Tetragonal Sn2NS from first principles

This crystal was modelled from Zr2NS (P4/mmm; itself made from ZrN by substitution) by replacing Zr by Hf, then replacing Hf by Sn.

Method
The geometry is from PBE (GPAW, 850 eV cutoff) under symmetry constraints. Single-point runs followed with rSCAN (VASP). Values from the machine-learned potential PET-MAD-S 1.6 follow a separate relaxation.

Computing times, on virtual CPUs of a shared server
Method | k-points | One run
PBE (GPAW) | 13×13×9 | 3 min on 4 CPUs
rSCAN (VASP) | 13×13×9 | not given
PET-MAD-S 1.6 | n/a | under 1 s on 1 CPU
One run is the wall time to compute the 4-atom cell from scratch, at fixed geometry with those k-points, plus any analysis of its bands, orbitals and charges, which differs between methods.

A machine-learned potential finds that this structure, once disturbed, distorts and gains at least 300 meV per atom. The density of states is a broadened average over interpolated bands, and can be 20% or more from the value at the Fermi level itself. The formation energy's elemental references include the S8 molecule. The Fermi velocity is from interpolated bands, which at times puts it 10 to 20% too low.

Structure
The crystal is tetragonal (P4/mmm). Its primitive cell in extended XYZ format, in Å:
4
Lattice="3.816 0 0 0 3.816 0 0 0 5.4045" pbc="T T T"
N 1.908 1.908 2.702
S 0 0 0
Sn 0 0 2.702
Sn 1.908 1.908 0

Properties
Property | Method and value
Formation energy (eV/atom) | PBE gives 0.440, PET-MAD-S 1.6 gives 0.423
Volume per atom (Å³) | PBE gives 19.68, PET-MAD-S 1.6 gives 19.12
Bulk modulus (GPa) | PET-MAD-S 1.6 gives 73
Density of states at E_F (states/eV per atom) | PBE gives 0.63, rSCAN gives 0.57
Shear modulus (GPa) | PET-MAD-S 1.6 gives 38
Debye temperature from elasticity (K) | PET-MAD-S 1.6 gives 308
Highest phonon at Γ (cm⁻¹) | PET-MAD-S 1.6 gives 215
Mean Fermi velocity (10⁵ m/s) | PBE gives 4.8, rSCAN gives 5.2

It has no band gap in PBE. With 18×18×12 k-points in place of 13×13×9, PBE gives a mean Fermi velocity of 5.2 × 10⁵ m/s.

Stability
At 0 K, local-orbital PBEsol in the program CP2K finds it unstable, with imaginary vibration at the zone centre (down to 201i cm⁻¹). In PBE it is unstable against its elements.